Relaxed structures: CsK23Ga24H24

A second Cs atom was put on K sites at different distances from the first, in Cs-doped KGaH. All runs used one cell of 72 atoms, in which the atoms and the lattice relaxed.

CsK23Ga24H24 (Cm), relaxed in r2SCAN:
{"group": "Cm", "cell": {"a": 19.269, "b": 14.112, "c": 14.026, "beta": 124.35}, "sites": [["Cs", "2a", 0.3604, 0.5, 0.3639], ["Ga", "2a", 0.0016, 0.5, 0.1549], ["Ga", "2a", 0.0041, 0, 0.6603], ["Ga", "2a", 0.1638, 0.5, 0.3453], ["Ga", "2a", 0.1656, 0, 0.8494], ["Ga", "2a", 0.2509, 0, 0.4059], ["Ga", "2a", 0.2522, 0.5, 0.9011], ["Ga", "2a", 0.4146, 0, 0.5961], ["Ga", "2a", 0.4157, 0.5, 0.0881], ["Ga", "4b", 0.0016, 0.3336, 0.6552], ["Ga", "4b", 0.0021, 0.1665, 0.1527], ["Ga", "4b", 0.1637, 0.1659, 0.3469], ["Ga", "4b", 0.1652, 0.3337, 0.8446], ["Ga", "4b", 0.2501, 0.3309, 0.4059], ["Ga", "4b", 0.2522, 0.1666, 0.9057], ["Ga", "4b", 0.415, 0.1669, 0.0951], ["Ga", "4b", 0.4152, 0.3325, 0.597], ["H", "2a", 0.0231, 0.5, 0.0505], ["H", "2a", 0.0308, 0, 0.5619], ["H", "2a", 0.1423, 0.5, 0.4496], ["H", "2a", 0.1463, 0, 0.9559], ["H", "2a", 0.2711, 0.5, 0.7943], ["H", "2a", 0.2726, 0, 0.3015], ["H", "2a", 0.3938, 0, 0.7013], ["H", "2a", 0.3941, 0.5, 0.189], ["H", "4b", 0.0224, 0.3332, 0.55], ["H", "4b", 0.0253, 0.1689, 0.0501], ["H", "4b", 0.1405, 0.1642, 0.4497], ["H", "4b", 0.1447, 0.3349, 0.9503], ["H", "4b", 0.2687, 0.3251, 0.2993], ["H", "4b", 0.2732, 0.1657, 0.8007], ["H", "4b", 0.3937, 0.1679, 0.1999], ["H", "4b", 0.3937, 0.3323, 0.7014], ["K", "2a", 0.0569, 0, 0.369], ["K", "2a", 0.0596, 0.5, 0.8728], ["K", "2a", 0.1062, 0.5, 0.6251], ["K", "2a", 0.1085, 0, 0.127], ["K", "2a", 0.3093, 0.5, 0.6218], ["K", "2a", 0.311, 0, 0.1254], ["K", "2a", 0.3575, 0, 0.8778], ["K", "4b", 0.0583, 0.3327, 0.373], ["K", "4b", 0.0602, 0.1676, 0.8749], ["K", "4b", 0.1074, 0.3338, 0.1275], ["K", "4b", 0.108, 0.1669, 0.6291], ["K", "4b", 0.3084, 0.1659, 0.6235], ["K", "4b", 0.31, 0.334, 0.1202], ["K", "4b", 0.3567, 0.1655, 0.3781], ["K", "4b", 0.3577, 0.3326, 0.8752]]}

CsK23Ga24H24 (Cm), relaxed in PBEsol:
{"group": "Cm", "cell": {"a": 19.149, "b": 13.975, "c": 13.964, "beta": 124.57}, "sites": [["Cs", "2a", 0.36, 0.5, 0.3657], ["Ga", "2a", 0.0018, 0.5, 0.1555], ["Ga", "2a", 0.004, 0, 0.6604], ["Ga", "2a", 0.1639, 0.5, 0.3446], ["Ga", "2a", 0.1654, 0, 0.8484], ["Ga", "2a", 0.2511, 0, 0.4066], ["Ga", "2a", 0.2524, 0.5, 0.9022], ["Ga", "2a", 0.4144, 0, 0.5953], ["Ga", "2a", 0.4154, 0.5, 0.0883], ["Ga", "4b", 0.0018, 0.3336, 0.6558], ["Ga", "4b", 0.0022, 0.1664, 0.1537], ["Ga", "4b", 0.1636, 0.1659, 0.3461], ["Ga", "4b", 0.1649, 0.3336, 0.8439], ["Ga", "4b", 0.2505, 0.3311, 0.4065], ["Ga", "4b", 0.2523, 0.1666, 0.9063], ["Ga", "4b", 0.4149, 0.3327, 0.5959], ["Ga", "4b", 0.4149, 0.1669, 0.0944], ["H", "2a", 0.0233, 0.5, 0.0499], ["H", "2a", 0.0306, 0, 0.5608], ["H", "2a", 0.1423, 0.5, 0.45], ["H", "2a", 0.1461, 0, 0.9561], ["H", "2a", 0.2716, 0.5, 0.7945], ["H", "2a", 0.2728, 0, 0.301], ["H", "2a", 0.3937, 0, 0.7016], ["H", "2a", 0.3938, 0.5, 0.1909], ["H", "4b", 0.0227, 0.3333, 0.5495], ["H", "4b", 0.0252, 0.1686, 0.0497], ["H", "4b", 0.1405, 0.1643, 0.4502], ["H", "4b", 0.1444, 0.3347, 0.9505], ["H", "4b", 0.2691, 0.3255, 0.2988], ["H", "4b", 0.2733, 0.1658, 0.8002], ["H", "4b", 0.3935, 0.3325, 0.7015], ["H", "4b", 0.3935, 0.1677, 0.2003], ["K", "2a", 0.0571, 0, 0.3692], ["K", "2a", 0.0596, 0.5, 0.8725], ["K", "2a", 0.1064, 0.5, 0.6257], ["K", "2a", 0.1085, 0, 0.1274], ["K", "2a", 0.3092, 0.5, 0.6215], ["K", "2a", 0.3109, 0, 0.1249], ["K", "2a", 0.3576, 0, 0.878], ["K", "4b", 0.0584, 0.3328, 0.3727], ["K", "4b", 0.0601, 0.1675, 0.8744], ["K", "4b", 0.1074, 0.3337, 0.1277], ["K", "4b", 0.108, 0.1668, 0.6291], ["K", "4b", 0.3085, 0.1659, 0.6232], ["K", "4b", 0.3098, 0.3339, 0.12], ["K", "4b", 0.3568, 0.1656, 0.3782], ["K", "4b", 0.3578, 0.3327, 0.8758]]}

CsK11Ga12H12 (C2/m), close pair, relaxed in r2SCAN:
{"group": "C2/m", "cell": {"a": 19.429, "b": 14.136, "c": 14.121, "beta": 124.77}, "sites": [["Cs", "4i", 0.0981, 0, 0.0096], ["Ga", "4i", 0.0433, 0.5, 0.7789], ["Ga", "4i", 0.0445, 0, 0.2899], ["Ga", "4i", 0.2063, 0.5, 0.969], ["Ga", "4i", 0.2069, 0, 0.4769], ["Ga", "8j", 0.0431, 0.3333, 0.2802], ["Ga", "8j", 0.0434, 0.1671, 0.7768], ["Ga", "8j", 0.2066, 0.3337, 0.469], ["Ga", "8j", 0.2074, 0.1685, 0.9712], ["H", "4i", 0.0635, 0.5, 0.6741], ["H", "4i", 0.0704, 0, 0.1943], ["H", "4i", 0.1854, 0.5, 0.0731], ["H", "4i", 0.1901, 0, 0.5849], ["H", "8j", 0.0633, 0.3323, 0.175], ["H", "8j", 0.0656, 0.1692, 0.6743], ["H", "8j", 0.187, 0.3355, 0.5746], ["H", "8j", 0.1883, 0.173, 0.0766], ["K", "4i", 0.102, 0.5, 0.4973], ["K", "4i", 0.1458, 0.5, 0.2483], ["K", "4i", 0.1493, 0, 0.7535], ["K", "8j", 0.1015, 0.334, 0.9971], ["K", "8j", 0.1022, 0.168, 0.5011], ["K", "8j", 0.1483, 0.1665, 0.2562], ["K", "8j", 0.1486, 0.3342, 0.7516]]}

CsK11Ga12H12 (C2/m), close pair, relaxed in PBEsol:
{"group": "C2/m", "cell": {"a": 19.279, "b": 13.992, "c": 14.05, "beta": 124.89}, "sites": [["Cs", "4i", 0.0974, 0, 0.0074], ["Ga", "4i", 0.0438, 0.5, 0.7799], ["Ga", "4i", 0.0448, 0, 0.2897], ["Ga", "4i", 0.2062, 0.5, 0.9681], ["Ga", "4i", 0.2065, 0, 0.4755], ["Ga", "8j", 0.0434, 0.3333, 0.2809], ["Ga", "8j", 0.0437, 0.1669, 0.7783], ["Ga", "8j", 0.2062, 0.3336, 0.4681], ["Ga", "8j", 0.2068, 0.1682, 0.9704], ["H", "4i", 0.0641, 0.5, 0.6739], ["H", "4i", 0.071, 0, 0.1928], ["H", "4i", 0.1852, 0.5, 0.0733], ["H", "4i", 0.1894, 0, 0.5845], ["H", "8j", 0.0638, 0.3325, 0.1748], ["H", "8j", 0.0659, 0.1687, 0.6744], ["H", "8j", 0.1864, 0.3352, 0.5747], ["H", "8j", 0.1877, 0.1726, 0.0769], ["K", "4i", 0.1016, 0.5, 0.4969], ["K", "4i", 0.1463, 0.5, 0.2491], ["K", "4i", 0.1496, 0, 0.754], ["K", "8j", 0.1012, 0.334, 0.9968], ["K", "8j", 0.1017, 0.1679, 0.5002], ["K", "8j", 0.1488, 0.1666, 0.2563], ["K", "8j", 0.1489, 0.334, 0.7522]]}

CsK11Ga12H12 (C2/m), middle pair, relaxed in r2SCAN:
{"group": "C2/m", "cell": {"a": 19.373, "b": 14.133, "c": 14.141, "beta": 124.63}, "sites": [["Cs", "4i", 0.0266, 0, 0.3657], ["Ga", "4i", 0.0821, 0, 0.0918], ["Ga", "4i", 0.0823, 0.5, 0.5951], ["Ga", "4i", 0.1673, 0.5, 0.1506], ["Ga", "4i", 0.1719, 0, 0.6603], ["Ga", "8j", 0.0813, 0.3331, 0.0942], ["Ga", "8j", 0.0837, 0.1701, 0.5961], ["Ga", "8j", 0.1684, 0.1661, 0.1532], ["Ga", "8j", 0.1695, 0.3345, 0.6537], ["H", "4i", 0.0613, 0.5, 0.6992], ["H", "4i", 0.0634, 0, 0.1947], ["H", "4i", 0.1867, 0.5, 0.0451], ["H", "4i", 0.1987, 0, 0.5629], ["H", "8j", 0.0606, 0.3331, 0.1986], ["H", "8j", 0.0652, 0.176, 0.7018], ["H", "8j", 0.1905, 0.1674, 0.0503], ["H", "8j", 0.1919, 0.3358, 0.5509], ["K", "4i", 0.0221, 0.5, 0.8757], ["K", "4i", 0.225, 0, 0.3707], ["K", "4i", 0.2255, 0.5, 0.8725], ["K", "8j", 0.0235, 0.1667, 0.8784], ["K", "8j", 0.024, 0.3353, 0.378], ["K", "8j", 0.2246, 0.3324, 0.3705], ["K", "8j", 0.2272, 0.1671, 0.8742]]}

CsK11Ga12H12 (C2/m), middle pair, relaxed in PBEsol:
{"group": "C2/m", "cell": {"a": 19.245, "b": 13.995, "c": 14.066, "beta": 124.81}, "sites": [["Cs", "4i", 0.0264, 0, 0.8676], ["Ga", "4i", 0.0817, 0, 0.5916], ["Ga", "4i", 0.0819, 0.5, 0.0941], ["Ga", "4i", 0.1677, 0.5, 0.6516], ["Ga", "4i", 0.1717, 0, 0.1606], ["Ga", "8j", 0.0812, 0.3331, 0.5935], ["Ga", "8j", 0.0832, 0.1697, 0.095], ["Ga", "8j", 0.1687, 0.1661, 0.6544], ["Ga", "8j", 0.1697, 0.3344, 0.1544], ["H", "4i", 0.061, 0.5, 0.1996], ["H", "4i", 0.0626, 0, 0.6958], ["H", "4i", 0.187, 0.5, 0.5447], ["H", "4i", 0.1984, 0, 0.0619], ["H", "8j", 0.0604, 0.3332, 0.6991], ["H", "8j", 0.0647, 0.1755, 0.202], ["H", "8j", 0.1906, 0.1672, 0.5501], ["H", "8j", 0.192, 0.3357, 0.0503], ["K", "4i", 0.0223, 0.5, 0.376], ["K", "4i", 0.2249, 0, 0.8707], ["K", "4i", 0.2254, 0.5, 0.3721], ["K", "8j", 0.0237, 0.1667, 0.3787], ["K", "8j", 0.0241, 0.3351, 0.8782], ["K", "8j", 0.2246, 0.3326, 0.8704], ["K", "8j", 0.227, 0.1671, 0.3737]]}

CsK11Ga12H12 (P1), far pair, relaxed in r2SCAN:
72
Lattice="-7.0666 -6.7589 6.9264 7.0702 -6.7616 6.9276 -7.0696 9.4867 6.947" pbc="T T T"
K -0.01 0.033 2.069
H 2.372 -4.12 4.944
K -4.721 -2.702 4.888
K -0.01 -2.724 4.904
K -2.376 1.376 4.873
H -2.39 -4.081 4.996
H -4.748 0.039 4.956
H -0.014 0.015 4.978
K -4.722 5.455 4.989
Ga -2.37 -4.073 6.731
Ga 2.371 -4.092 6.674
Ga -4.722 0.014 6.691
Ga -0.01 0.004 6.708
Ga 0.002 -5.45 7.065
Ga 4.715 -5.405 7.103
Ga -7.065 -1.324 7.087
Ga -2.394 -1.315 7.073
Ga -4.717 2.738 7.133
Ga -4.715 -5.391 7.163
Ga -7.068 6.795 7.221
H 2.475 -1.421 8.743
H 0.014 -5.539 8.788
H 4.698 -5.395 8.839
H -7.069 -1.325 8.824
H -2.469 -1.268 8.799
K 2.36 -6.768 8.929
H -4.709 -5.35 8.896
K -4.727 -2.66 8.945
K -2.368 1.379 8.933
H -4.683 2.699 8.866
K -2.347 -6.762 8.967
K -7.053 1.368 8.959
K -4.703 5.422 9.017
H -7.103 6.8 8.951
Cs -0.004 -2.705 9.17
K -2.326 -9.478 11.793
K -4.701 -5.393 11.838
K 0.012 -5.355 11.841
K -7.072 -1.364 11.815
K -4.697 2.668 11.82
H 0.027 -10.842 11.928
H -2.305 -6.717 11.885
H -9.475 -2.654 11.905
H -4.691 -2.683 11.934
K -2.338 -1.336 11.877
H -7.084 1.312 11.903
K -9.444 2.698 11.875
H -2.316 1.348 11.961
H 0.04 -2.625 12.06
H -11.802 1.373 12.108
Ga -2.331 -6.758 13.618
Ga -9.436 -2.688 13.643
Ga -7.07 1.34 13.639
Ga 0.011 -10.822 13.665
Ga -4.706 -2.689 13.669
Ga 0.014 -2.677 13.749
Ga -2.345 1.359 13.7
Ga -11.783 1.372 13.8
Ga -4.674 -8.124 13.96
Ga -7.102 -4.013 14.01
Ga -4.713 0.021 14.048
Ga -2.321 -4.014 14.052
Ga -9.426 0.023 14.084
H -7.185 -3.978 15.734
K -2.33 -9.458 15.844
H -2.271 -4.004 15.776
H -9.379 -0.003 15.815
H -4.726 0.021 15.783
K -7.062 -1.329 15.882
K -2.37 -1.327 15.922
Cs -4.727 -5.401 16.123
K -7.057 -4.049 18.829

CsK11Ga12H12 (P1), far pair, relaxed in PBEsol:
72
Lattice="-6.9948 -6.7011 6.9017 6.9966 -6.7016 6.9031 -6.9953 9.393 6.9124" pbc="T T T"
K -0.008 0.026 2.053
H 2.344 -4.079 4.924
K -4.673 -2.68 4.874
K -0.01 -2.697 4.888
H -4.698 0.034 4.931
K -2.349 1.36 4.859
H -2.361 -4.041 4.973
H -0.011 0.013 4.956
K -4.67 5.399 4.96
Ga -2.343 -4.03 6.716
Ga 2.342 -4.048 6.664
Ga -4.673 0.014 6.674
Ga -0.007 0.005 6.696
Ga 0.001 -5.404 7.037
Ga 2.364 -1.358 7.007
Ga -2.365 -1.315 7.043
Ga -4.666 -5.353 7.125
Ga 4.666 -5.363 7.073
Ga -6.992 -1.324 7.054
Ga -4.667 2.7 7.091
Ga -6.993 6.719 7.169
H 2.444 -1.409 8.725
H 0.012 -5.487 8.769
H 4.65 -5.35 8.817
H -6.995 -1.321 8.799
H -2.438 -1.267 8.776
H -4.639 2.668 8.833
K -2.324 -6.706 8.93
K 2.334 -6.71 8.898
H -4.661 -5.314 8.867
K -4.677 -2.646 8.909
K -6.981 1.347 8.918
K -2.343 1.358 8.896
H -7.022 6.726 8.909
K -4.655 5.363 8.967
Cs -0.003 -2.684 9.106
K -2.307 -9.393 11.758
H -2.287 -6.663 11.837
K -4.655 -5.348 11.795
K 0.01 -5.316 11.796
K -6.999 -1.357 11.774
K -2.318 -1.328 11.83
H -7.008 1.294 11.849
K -4.651 2.64 11.777
K -9.343 2.669 11.826
H 0.021 -10.743 11.88
H -4.646 -2.665 11.883
H -9.374 -2.64 11.853
H -2.298 1.332 11.905
H 0.037 -2.613 11.983
H -11.677 1.354 12.027
Ga 0.007 -10.722 13.624
Ga -2.313 -6.696 13.578
Ga -9.338 -2.669 13.598
Ga -4.659 -2.67 13.626
Ga -6.997 1.325 13.593
Ga 0.011 -2.657 13.687
Ga -2.323 1.344 13.652
Ga -11.661 1.355 13.734
Ga -7.025 -3.994 13.953
Ga -2.299 -3.994 13.988
Ga -9.329 0.007 14.014
Ga -4.663 0.006 13.987
H -7.105 -3.956 15.685
H -2.246 -3.978 15.72
H -4.676 0.008 15.73
K -2.309 -9.379 15.787
K -6.99 -1.329 15.816
H -9.289 -0.013 15.756
K -2.342 -1.327 15.851
Cs -4.675 -5.36 16.03
K -6.988 -4.021 18.753

KGaH (Cm), relaxed in r2SCAN:
{"group": "Cm", "cell": {"a": 19.172, "b": 14.084, "c": 13.917, "beta": 124.1}, "sites": [["Ga", "2a", 0.0018, 0, 0.6546], ["Ga", "2a", 0.0018, 0.5, 0.1546], ["Ga", "2a", 0.1649, 0.5, 0.3454], ["Ga", "2a", 0.1649, 0, 0.8453], ["Ga", "2a", 0.2518, 0.5, 0.9047], ["Ga", "2a", 0.2518, 0, 0.4046], ["Ga", "2a", 0.4149, 0.5, 0.0954], ["Ga", "2a", 0.4149, 0, 0.5953], ["Ga", "4b", 0.0018, 0.1667, 0.1547], ["Ga", "4b", 0.0018, 0.3333, 0.6546], ["Ga", "4b", 0.1649, 0.3333, 0.8454], ["Ga", "4b", 0.1649, 0.1667, 0.3454], ["Ga", "4b", 0.2518, 0.3333, 0.4047], ["Ga", "4b", 0.2518, 0.1667, 0.9046], ["Ga", "4b", 0.4149, 0.3333, 0.5954], ["Ga", "4b", 0.4149, "1/6", 0.0953], ["H", "2a", 0.0233, 0, 0.5493], ["H", "2a", 0.0234, 0.5, 0.0493], ["H", "2a", 0.1433, 0.5, 0.4507], ["H", "2a", 0.1434, 0, 0.9507], ["H", "2a", 0.2733, 0, 0.2993], ["H", "2a", 0.2733, 0.5, 0.7994], ["H", "2a", 0.3933, 0, 0.7006], ["H", "2a", 0.3934, 0.5, 0.2007], ["H", "4b", 0.0233, 0.1666, 0.0494], ["H", "4b", 0.0233, 0.3333, 0.5493], ["H", "4b", 0.1433, 0.3333, 0.9507], ["H", "4b", 0.1433, 0.1666, 0.4507], ["H", "4b", 0.2733, 0.3334, 0.2994], ["H", "4b", 0.2733, 0.1667, 0.7993], ["H", "4b", 0.3933, 0.1667, 0.2006], ["H", "4b", 0.3933, 0.3333, 0.7007], ["K", "2a", 0.0591, 0.5, 0.8734], ["K", "2a", 0.0591, 0, 0.3735], ["K", "2a", 0.1076, 0, 0.1266], ["K", "2a", 0.1076, 0.5, 0.6266], ["K", "2a", 0.309, 0, 0.1234], ["K", "2a", 0.3091, 0.5, 0.6235], ["K", "2a", 0.3576, 0.5, 0.3766], ["K", "2a", 0.3576, 0, 0.8766], ["K", "4b", 0.059, 0.3333, 0.3734], ["K", "4b", 0.0591, 0.1666, 0.8734], ["K", "4b", 0.1076, 0.1667, 0.6265], ["K", "4b", 0.1076, 0.3333, 0.1266], ["K", "4b", 0.3091, 0.3333, 0.1234], ["K", "4b", 0.3091, 0.1667, 0.6234], ["K", "4b", 0.3576, 0.3334, 0.8766], ["K", "4b", 0.3576, 0.1667, 0.3766]]}

KGaH (Cm), relaxed in PBEsol:
{"group": "Cm", "cell": {"a": 19.047, "b": 13.966, "c": 13.862, "beta": 124.33}, "sites": [["Ga", "2a", 0.0017, 0.5, 0.1552], ["Ga", "2a", 0.0018, 0, 0.6553], ["Ga", "2a", 0.1649, 0.5, 0.3449], ["Ga", "2a", 0.1649, 0, 0.8449], ["Ga", "2a", 0.2517, 0, 0.4052], ["Ga", "2a", 0.2518, 0.5, 0.9051], ["Ga", "2a", 0.4149, 0, 0.5949], ["Ga", "2a", 0.4149, 0.5, 0.0947], ["Ga", "4b", 0.0017, 0.3333, 0.6552], ["Ga", "4b", 0.0017, 0.1667, 0.1551], ["Ga", "4b", 0.1649, 0.1667, 0.3448], ["Ga", "4b", 0.165, 0.3333, 0.8448], ["Ga", "4b", 0.2517, 0.3333, 0.4052], ["Ga", "4b", 0.2517, 0.1667, 0.9051], ["Ga", "4b", 0.4149, 0.3333, 0.5949], ["Ga", "4b", 0.4149, 0.1667, 0.0948], ["H", "2a", 0.0234, 0, 0.549], ["H", "2a", 0.0235, 0.5, 0.049], ["H", "2a", 0.1432, 0.5, 0.4511], ["H", "2a", 0.1432, 0, 0.9511], ["H", "2a", 0.2735, 0.5, 0.7989], ["H", "2a", 0.2735, 0, 0.299], ["H", "2a", 0.3932, 0, 0.7011], ["H", "2a", 0.3932, 0.5, 0.2009], ["H", "4b", 0.0234, 0.3333, 0.5489], ["H", "4b", 0.0235, 0.1667, 0.0489], ["H", "4b", 0.1432, 0.1667, 0.4511], ["H", "4b", 0.1433, 0.3334, 0.9511], ["H", "4b", 0.2734, 0.1666, 0.7989], ["H", "4b", 0.2735, 0.3333, 0.299], ["H", "4b", 0.3932, 0.3333, 0.7012], ["H", "4b", 0.3932, 0.1667, 0.201], ["K", "2a", 0.0591, 0, 0.373], ["K", "2a", 0.0592, 0.5, 0.8731], ["K", "2a", 0.1074, 0.5, 0.6268], ["K", "2a", 0.1076, 0, 0.1269], ["K", "2a", 0.3091, 0.5, 0.6232], ["K", "2a", 0.3092, 0, 0.1231], ["K", "2a", 0.3575, 0.5, 0.3771], ["K", "2a", 0.3575, 0, 0.8769], ["K", "4b", 0.0591, 0.3333, 0.3731], ["K", "4b", 0.0592, 0.1667, 0.8732], ["K", "4b", 0.1075, 0.1666, 0.6269], ["K", "4b", 0.1076, 0.3334, 0.127], ["K", "4b", 0.3091, 0.1667, 0.6231], ["K", "4b", 0.3092, 0.3334, 0.1231], ["K", "4b", 0.3575, 0.1667, 0.3769], ["K", "4b", 0.3575, 0.3333, 0.8768]]}
